Relaxed structures: RuNiCu

A uniaxial stress strained RuNiCu along [010]. Positive strain is tensile. Indices refer to the conventional cell of the ordered crystal (Imm2). The atoms and the rest of the lattice relaxed, so that the only stress is the imposed one.

RuNiCu (Imm2), relaxed in r2SCAN (VASP):
{"group": "Imm2", "cell": {"a": 2.528, "b": 3.637, "c": 7.799}, "sites": [["Cu", "2a", 0, 0, 0.9971], ["Ni", "2a", 0, 0, 0.3333], ["Ru", "2a", 0, 0, 0.6696]]}

RuNiCu (Imm2), relaxed in optB88-vdW (CP2K):
{"group": "Imm2", "cell": {"a": 2.571, "b": 3.676, "c": 7.901}, "sites": [["Cu", "2a", 0, 0, 0.9974], ["Ni", "2a", 0, 0, 0.3325], ["Ru", "2a", 0, 0, 0.6701]]}

RuNiCu (Imm2), +0.8% uniaxial strain along [010], relaxed in r2SCAN (VASP):
{"group": "Imm2", "cell": {"a": 2.522, "b": 3.666, "c": 7.769}, "sites": [["Cu", "2a", 0, 0, 0.9975], ["Ni", "2a", 0, 0, 0.333], ["Ru", "2a", 0, 0, 0.6694]]}

RuNiCu (Imm2), +0.8% uniaxial strain along [010], relaxed in PBEsol (GPAW):
{"group": "Imm2", "cell": {"a": 2.517, "b": 3.644, "c": 7.748}, "sites": [["Cu", "2a", 0, 0, 0.9977], ["Ni", "2a", 0, 0, 0.3328], ["Ru", "2a", 0, 0, 0.6695]]}

RuNiCu (Imm2), +0.8% uniaxial strain along [010], relaxed in optB88-vdW (CP2K):
{"group": "Imm2", "cell": {"a": 2.565, "b": 3.705, "c": 7.871}, "sites": [["Cu", "2a", 0, 0, 0.9978], ["Ni", "2a", 0, 0, 0.3323], ["Ru", "2a", 0, 0, 0.6699]]}

RuNiCu (Imm2), +1.6% uniaxial strain along [010], relaxed in r2SCAN (VASP):
{"group": "Imm2", "cell": {"a": 2.516, "b": 3.695, "c": 7.74}, "sites": [["Cu", "2a", 0, 0, 0.998], ["Ni", "2a", 0, 0, 0.3328], ["Ru", "2a", 0, 0, 0.6692]]}

RuNiCu (Imm2), +1.6% uniaxial strain along [010], relaxed in PBEsol (GPAW):
{"group": "Imm2", "cell": {"a": 2.511, "b": 3.673, "c": 7.72}, "sites": [["Cu", "2a", 0, 0, 0.9981], ["Ni", "2a", 0, 0, 0.3326], ["Ru", "2a", 0, 0, 0.6693]]}

RuNiCu (Imm2), +1.6% uniaxial strain along [010], relaxed in optB88-vdW (CP2K):
{"group": "Imm2", "cell": {"a": 2.558, "b": 3.734, "c": 7.842}, "sites": [["Cu", "2a", 0, 0, 0.9983], ["Ni", "2a", 0, 0, 0.3321], ["Ru", "2a", 0, 0, 0.6696]]}

RuNiCu (Imm2), +2.4% uniaxial strain along [010], relaxed in r2SCAN (VASP):
{"group": "Imm2", "cell": {"a": 2.51, "b": 3.725, "c": 7.712}, "sites": [["Cu", "2a", 0, 0, 0.9985], ["Ni", "2a", 0, 0, 0.3326], ["Ru", "2a", 0, 0, 0.6689]]}

RuNiCu (Imm2), +2.4% uniaxial strain along [010], relaxed in PBEsol (GPAW):
{"group": "Imm2", "cell": {"a": 2.505, "b": 3.702, "c": 7.691}, "sites": [["Cu", "2a", 0, 0, 0.9986], ["Ni", "2a", 0, 0, 0.3324], ["Ru", "2a", 0, 0, 0.669]]}

RuNiCu (Imm2), +2.4% uniaxial strain along [010], relaxed in optB88-vdW (CP2K):
{"group": "Imm2", "cell": {"a": 2.552, "b": 3.764, "c": 7.814}, "sites": [["Cu", "2a", 0, 0, 0.9987], ["Ni", "2a", 0, 0, 0.332], ["Ru", "2a", 0, 0, 0.6694]]}

RuNiCu (Imm2), +2.4% uniaxial strain along [010], other dimensions held, relaxed in r2SCAN (VASP):
{"group": "Imm2", "cell": {"a": 2.529, "b": 3.725, "c": 7.8}, "sites": [["Cu", "2a", 0, 0, 0.9982], ["Ni", "2a", 0, 0, 0.3324], ["Ru", "2a", 0, 0, 0.6694]]}

RuNiCu (Imm2), +2.4% uniaxial strain along [010], other dimensions held, relaxed in PBEsol (GPAW):
{"group": "Imm2", "cell": {"a": 2.523, "b": 3.702, "c": 7.779}, "sites": [["Cu", "2a", 0, 0, 0.9983], ["Ni", "2a", 0, 0, 0.3321], ["Ru", "2a", 0, 0, 0.6695]]}

RuNiCu (Imm2), +2.4% uniaxial strain along [010], other dimensions held, relaxed in optB88-vdW (CP2K):
{"group": "Imm2", "cell": {"a": 2.571, "b": 3.764, "c": 7.902}, "sites": [["Cu", "2a", 0, 0, 0.9985], ["Ni", "2a", 0, 0, 0.3316], ["Ru", "2a", 0, 0, 0.6699]]}
